Relaxed structures: InBO3

In InBO3, every In atom was replaced by Al, Sc or Ga. Each began in the structure of InBO3, and the atoms and the lattice relaxed within its symmetry.

GaBO3 (R-3c), held on the lattice of InBO3, relaxed in PBE (VASP):
{"group": "R-3c", "cell": {"a": 4.896, "c": 15.74}, "sites": [["B", "6a", 0, 0, 0.25], ["Ga", "6b", 0, 0, 0], ["O", "18e", 0, 0.2891, 0.75]]}
